Orthorhombic WMoSeTe3 from first principles

WMoSeTe3 was derived from WMoSTe3 (Imm2; itself made from MoTe2 by substitution) by replacing S by Se.

We optimised the atoms and lattice with plane-wave rev-vdW-DF2 in VASP, keeping the symmetry. We then ran SCAN (VASP) on the result.

Computing times, on virtual CPUs of a shared server
Method | k-points | One run
rev-vdW-DF2 (VASP) | 7×7×7 | 3.2 min on 8 CPUs
SCAN (VASP) | 7×7×7 | 6.8 min on 6 CPUs
One run is the wall time to compute the 12-atom cell from scratch, at fixed geometry with those k-points, plus any analysis of its bands, orbitals and charges, which differs between methods.

Spin-orbit coupling is left out of the properties listed below, though the crystal holds Te and W. In rev-vdW-DF2, the conduction edge lies off the points of symmetry and was only roughly located, which at times puts the electron mass 10% or more off. In SCAN, the valence edge lies off the points of symmetry and was only roughly located, which at times puts the hole mass 10% or more off.

The crystal is orthorhombic (Imm2). Its primitive cell in extended XYZ format, in Å:
12
Lattice="0 -3.4779 0 -6.0194 0 0 -3.0097 1.7389 -13.8886" pbc="T T T"
Se -5.004 -1.739 -12.238
Se -1.994 0 -1.651
Mo -3.938 0 0
Mo -1.071 -1.739 0
Te -8.032 0 -12.086
Te -7.034 -1.739 -5.097
Te -7.018 -1.739 -8.791
Te -5.022 -1.739 -1.803
Te -4.008 0 -5.098
Te -4.024 0 -8.791
W -2.01 0 -6.952
W -5.019 -1.739 -6.937

Property | Method and value
Band gap (eV) | rev-vdW-DF2 gives 0.61, SCAN gives 0.65
Formation energy (eV/atom) | rev-vdW-DF2 gives −0.248
Volume per atom (Å³) | rev-vdW-DF2 gives 24.23
Harmonic-mean electron mass (m_e) | rev-vdW-DF2 gives 0.616, SCAN gives 0.626
Harmonic-mean hole mass (m_e) | SCAN gives 0.56

In rev-vdW-DF2 the gap is indirect; the valence edge is mainly W d; the conduction edge is mainly Mo d. Local-orbital optB88-vdW in the program CP2K disagrees on the volume per atom, giving 25.97 Å³.